Relaxed structures: VN

The crystal structure of VN was changed from rocksalt to zinc blende or WC type. The composition was held, and the atoms and the lattice relaxed within each structure's symmetry.

VN (F-43m), spin-polarized, relaxed in PBE (ABINIT):
{"group": "F-43m", "cell": {"a": 4.455}, "sites": [["N", "4d", 0.25, 0.25, 0.75], ["V", "4a", 0, 0, 0]]}
